AsCl5 (P63/mmc)

AsCl5 was derived from SbCl5 (P63/mmc) by replacing Sb by As.

How was it computed?
We optimised the atoms and lattice with plane-wave HSE06+D3 in VASP, keeping the symmetry. For comparison we relaxed it with r2SCAN+D3(BJ) (VASP) and the machine-learned potential MACE-MPA-0+D3(BJ).

Computing times, on virtual CPUs of a shared Intel Xeon server
Method | k-points | One run
HSE06+D3 (VASP) | 2×2×2 | not given
r2SCAN+D3(BJ) (VASP) | 4×4×3 | not given
MS0 (VASP) | 4×4×3 | not given
r2SCAN (GPAW) | 4×4×3 | 3.5 min on 2 CPUs
PBE0 (VASP) | 2×2×2 | not given
MACE-MPA-0+D3(BJ) | n/a | under 1 s on 1 CPU
One run is the wall time to compute the 12-atom cell from scratch, at fixed geometry with those k-points, plus any analysis of its bands, orbitals and charges, which differs between methods. Semilocal runs correct the energies, forces and stresses of HSE06+D3 (VASP) for a coarse k-mesh, and a single run's time leaves them out.

HSE06+D3 (VASP): In tests on layered crystals, this functional mostly had a layer's own lattice within 1%, but put the layers 2 to 3% too far apart. The HSE06+D3 k-mesh is coarse, which can put its gap about 0.05 eV off.

Where are the atoms?
The crystal is hexagonal (P63/mmc). Its primitive cell in POSCAR format:
AsCl5
1.0
7.351 0 0
-3.6755 6.3662 0
0 0 7.7755
Cl As
10 2
Direct
0.3333 0.6667 0.5352
0.6667 0.3333 0.4648
0.6667 0.3333 0.0352
0.3333 0.6667 0.9648
0.1654 0.3307 0.25
0.8346 0.6693 0.75
0.8346 0.1654 0.75
0.1654 0.8346 0.25
0.6693 0.8346 0.25
0.3307 0.1654 0.75
0.3333 0.6667 0.25
0.6667 0.3333 0.75

What does the calculation predict?
Property | HSE06+D3 | r2SCAN+D3(BJ) | MACE-MPA-0+D3(BJ)
Band gap (eV) | 2.74 | 1.38 | n/a
Formation energy (eV/atom) | n/a | −0.621 | −0.687
Volume per atom (Å³) | 30.32 | 27.60 | 27.46
Harmonic-mean electron mass (m_e) | 0.582 | 0.465 | n/a

In HSE06+D3 the gap is direct; the valence edge is mainly Cl p; the conduction edge is mainly Cl p and As s. LDA in the program VASP disagrees on the band gap, giving 0.54 eV. PBE0 typically makes a semiconductor's gap 0.5 eV too wide. The hybrid PBE0 in the program VASP disagrees on the band gap, giving 3.47 eV.

What is known of its stability?
At 0 K, rev-vdW-DF2 in the program VASP finds it unstable, with imaginary vibration at the zone centre (down to 25i cm⁻¹).